Relaxed structures: B3N2As

In B3N2As, every As atom was replaced by P or Sb. Each began in the structure of B3N2As, and the atoms and the lattice relaxed within its symmetry.

B3N2As (I-4m2), relaxed in PBEsol (Quantum ESPRESSO):
{"group": "I-4m2", "cell": {"a": 2.834, "c": 12.143}, "sites": [["As", "2d", 0, 0.5, 0.75], ["B", "2a", 0, 0, 0], ["B", "4e", 0, 0, 0.3612], ["N", "4f", 0, 0.5, 0.0696]]}

B3N2Sb (I-4m2), unstable to distortion according to a learned potential, relaxed in PBEsol (Quantum ESPRESSO):
{"group": "I-4m2", "cell": {"a": 2.642, "c": 16.751}, "sites": [["B", "2a", 0, 0, 0], ["B", "4e", 0, 0, 0.3965], ["N", "4f", 0, 0.5, 0.0534], ["Sb", "2d", 0, 0.5, 0.75]]}

B3N2P (I-4m2), held on the lattice of B3N2As, relaxed in PBEsol (Quantum ESPRESSO):
{"group": "I-4m2", "cell": {"a": 2.835, "c": 12.142}, "sites": [["B", "2a", 0, 0, 0], ["B", "4e", 0, 0, 0.3544], ["N", "4f", 0, 0.5, 0.0724], ["P", "2d", 0, 0.5, 0.75]]}
